Relaxed structures: Nb8As3P5

The amount of Ta in Nb8As3P5 was varied, by putting it in place of one Nb atom (site 8 of 8) in cells of 32 and 16 atoms. In each cell the atoms and the lattice relaxed.

Nb8As3P5 (Pmm2), relaxed in PBEsol:
{"group": "Pmm2", "cell": {"a": 3.356, "b": 3.367, "c": 22.871}, "sites": [["As", "1a", 0, 0, 0.4616], ["As", "1b", 0, 0.5, 0.08], ["As", "1d", 0.5, 0.5, 0.2097], ["Nb", "1a", 0, 0, 0.2539], ["Nb", "1a", 0, 0, 0.7494], ["Nb", "1b", 0, 0.5, 0.375], ["Nb", "1b", 0, 0.5, 0.8715], ["Nb", "1c", 0.5, 0, 0.1236], ["Nb", "1c", 0.5, 0, 0.6273], ["Nb", "1d", 0.5, 0.5, 0.5056], ["Nb", "1d", 0.5, 0.5, 0.9932], ["P", "1a", 0, 0, 0.9539], ["P", "1b", 0, 0.5, 0.5875], ["P", "1c", 0.5, 0, 0.3358], ["P", "1c", 0.5, 0, 0.8318], ["P", "1d", 0.5, 0.5, 0.7097]]}

Nb8As3P5 (Pmm2), relaxed in HSE06:
{"group": "Pmm2", "cell": {"a": 3.356, "b": 3.369, "c": 22.989}, "sites": [["As", "1a", 0, 0, 0.4615], ["As", "1b", 0, 0.5, 0.08], ["As", "1d", 0.5, 0.5, 0.2096], ["Nb", "1a", 0, 0, 0.2538], ["Nb", "1a", 0, 0, 0.7495], ["Nb", "1b", 0, 0.5, 0.3752], ["Nb", "1b", 0, 0.5, 0.8717], ["Nb", "1c", 0.5, 0, 0.1237], ["Nb", "1c", 0.5, 0, 0.6274], ["Nb", "1d", 0.5, 0.5, 0.5055], ["Nb", "1d", 0.5, 0.5, 0.9935], ["P", "1a", 0, 0, 0.9539], ["P", "1b", 0, 0.5, 0.5873], ["P", "1c", 0.5, 0, 0.3357], ["P", "1c", 0.5, 0, 0.8317], ["P", "1d", 0.5, 0.5, 0.7095]]}

Nb8As3P5 (Pmm2), relaxed in HSEsol:
{"group": "Pmm2", "cell": {"a": 3.339, "b": 3.352, "c": 22.816}, "sites": [["As", "1a", 0, 0, 0.4615], ["As", "1b", 0, 0.5, 0.0801], ["As", "1d", 0.5, 0.5, 0.2096], ["Nb", "1a", 0, 0, 0.2537], ["Nb", "1a", 0, 0, 0.7495], ["Nb", "1b", 0, 0.5, 0.3751], ["Nb", "1b", 0, 0.5, 0.8718], ["Nb", "1c", 0.5, 0, 0.1237], ["Nb", "1c", 0.5, 0, 0.6273], ["Nb", "1d", 0.5, 0.5, 0.5053], ["Nb", "1d", 0.5, 0.5, 0.9936], ["P", "1a", 0, 0, 0.954], ["P", "1b", 0, 0.5, 0.5873], ["P", "1c", 0.5, 0, 0.3357], ["P", "1c", 0.5, 0, 0.8318], ["P", "1d", 0.5, 0.5, 0.7095]]}

Ta substituting for Nb (site 8 of 8) in Nb8As3P5 (Pmm2), 6.25% Ta, relaxed in r2SCAN:
32
Lattice="-3.3765 3.3876 0 -3.3765 -3.3876 0 3.3765 0 23.1636" pbc="T T T"
As -3.376 -1.694 1.86
As -3.376 1.694 1.86
Ta -5.065 0 2.867
Nb -1.688 0 2.874
As -1.688 -1.698 4.853
As -1.688 1.698 4.853
Nb -3.373 0 5.877
Nb -0.003 0 5.877
P -5.065 0 7.77
P -1.688 0 7.771
Nb -3.376 -1.694 8.685
Nb -3.376 1.694 8.685
As -3.377 0 10.686
As 0 0 10.686
Nb -1.688 -1.694 11.708
Nb -1.688 1.694 11.708
P 0 -1.694 13.6
P 0 1.694 13.6
Nb -1.688 0 14.53
Nb 1.688 0 14.53
P -1.688 -1.694 16.432
P -1.688 1.694 16.432
Nb -3.376 0 17.362
Nb 0 0 17.362
P -1.688 0 19.266
P 1.688 0 19.265
Nb 0 -1.694 20.196
Nb 0 1.694 20.196
P -3.38 0 22.101
P 0.003 0 22.101
Nb -1.688 -1.69 23.021
Nb -1.688 1.69 23.021

Ta substituting for Nb (site 8 of 8) in Nb8As3P5 (Pmm2), 6.25% Ta, relaxed in PBEsol:
32
Lattice="-3.3567 3.3689 0 -3.3567 -3.3689 0 3.3567 0 22.8431" pbc="T T T"
As -3.357 -1.684 1.831
As -3.357 1.684 1.831
Ta -5.035 0 2.823
Nb -1.678 0 2.829
As -1.678 -1.687 4.791
As -1.678 1.687 4.791
Nb -3.354 0 5.796
Nb -0.003 0 5.796
P -5.035 0 7.669
P -1.678 0 7.67
Nb -3.357 -1.684 8.563
Nb -3.357 1.684 8.563
As -3.357 0 10.543
As 0 0 10.543
Nb -1.678 -1.684 11.546
Nb -1.678 1.684 11.546
P 0 -1.684 13.419
P 0 1.684 13.419
Nb -1.678 0 14.327
Nb 1.678 0 14.327
P -1.678 -1.684 16.21
P -1.678 1.684 16.21
Nb -3.357 0 17.118
Nb 0 0 17.118
P -1.678 0 19.002
P 1.678 0 19.001
Nb 0 -1.684 19.911
Nb 0 1.684 19.911
P -3.36 0 21.794
P 0.003 0 21.794
Nb -1.678 -1.681 22.692
Nb -1.678 1.681 22.692

Ta substituting for Nb (site 8 of 8) in Nb8As3P5 (Pmm2), 6.25% Ta, relaxed in HSE06:
32
Lattice="-3.3574 3.3705 0 -3.3574 -3.3705 0 3.3574 0 22.9641" pbc="T T T"
As -3.357 -1.685 1.841
As -3.357 1.685 1.841
Ta -5.036 0 2.842
Nb -1.679 0 2.848
As -1.679 -1.687 4.817
As -1.679 1.687 4.817
Nb -3.355 0 5.828
Nb -0.003 0 5.828
P -5.036 0 7.708
P -1.679 0 7.709
Nb -3.357 -1.685 8.614
Nb -3.357 1.685 8.614
As -3.357 0 10.597
As 0 0 10.597
Nb -1.679 -1.685 11.605
Nb -1.679 1.685 11.605
P 0 -1.685 13.485
P 0 1.685 13.485
Nb -1.679 0 14.404
Nb 1.679 0 14.404
P -1.679 -1.685 16.291
P -1.679 1.685 16.291
Nb -3.357 0 17.21
Nb 0 0 17.21
P -1.679 0 19.099
P 1.679 0 19.098
Nb 0 -1.685 20.018
Nb 0 1.685 20.018
P -3.361 0 21.908
P 0.003 0 21.908
Nb -1.679 -1.681 22.819
Nb -1.679 1.681 22.819

Ta substituting for Nb (site 8 of 8) in Nb8As3P5 (Pmm2), 12.5% Ta, relaxed in r2SCAN:
16
Lattice="3.3724 0 0 0 3.3874 0 0 0 23.1791" pbc="T T T"
As 0 1.694 1.863
Ta 1.686 0 2.876
As 1.686 1.694 4.853
Nb 0 0 5.878
P 1.686 0 7.772
Nb 0 1.694 8.688
As 0 0 10.69
Nb 1.686 1.694 11.715
P 0 1.694 13.609
Nb 1.686 0 14.541
P 1.686 1.694 16.444
Nb 0 0 17.375
P 1.686 0 19.279
Nb 0 1.694 20.212
P 0 0 22.116
Nb 1.686 1.694 23.039

Ta substituting for Nb (site 8 of 8) in Nb8As3P5 (Pmm2), 12.5% Ta, relaxed in PBEsol:
16
Lattice="3.3527 0 0 0 3.3689 0 0 0 22.8679" pbc="T T T"
As 0 1.684 1.832
Ta 1.676 0 2.834
As 1.676 1.684 4.796
Nb 0 0 5.802
P 1.676 0 7.677
Nb 0 1.684 8.572
As 0 0 10.553
Nb 1.676 1.684 11.558
P 0 1.684 13.434
Nb 1.676 0 14.343
P 1.676 1.684 16.228
Nb 0 0 17.136
P 1.676 0 19.022
Nb 0 1.684 19.931
P 0 0 21.815
Nb 1.676 1.684 22.718

Ta substituting for Nb (site 8 of 8) in Nb8As3P5 (Pmm2), 12.5% Ta, relaxed in HSE06:
16
Lattice="3.3531 0 0 0 3.3719 0 0 0 22.9852" pbc="T T T"
As 0 1.686 1.84
Ta 1.677 0 2.852
As 1.677 1.686 4.823
Nb 0 0 5.834
P 1.677 0 7.715
Nb 0 1.686 8.622
As 0 0 10.605
Nb 1.677 1.686 11.617
P 0 1.686 13.497
Nb 1.677 0 14.419
P 1.677 1.686 16.306
Nb 0 0 17.226
P 1.677 0 19.115
Nb 0 1.686 20.036
P 0 0 21.925
Nb 1.677 1.686 22.839

Ta substituting for Nb (site 8 of 8) in Nb8As3P5 (Pmm2), 12.5% Ta, relaxed in HSEsol:
16
Lattice="3.3355 0 0 0 3.3545 0 0 0 22.8125" pbc="T T T"
As 0 1.677 1.829
Ta 1.668 0 2.83
As 1.668 1.677 4.786
Nb 0 0 5.787
P 1.668 0 7.657
Nb 0 1.677 8.556
As 0 0 10.525
Nb 1.668 1.677 11.525
P 0 1.677 13.396
Nb 1.668 0 14.308
P 1.668 1.677 16.184
Nb 0 0 17.096
P 1.668 0 18.974
Nb 0 1.677 19.886
P 0 0 21.763
Nb 1.668 1.677 22.67
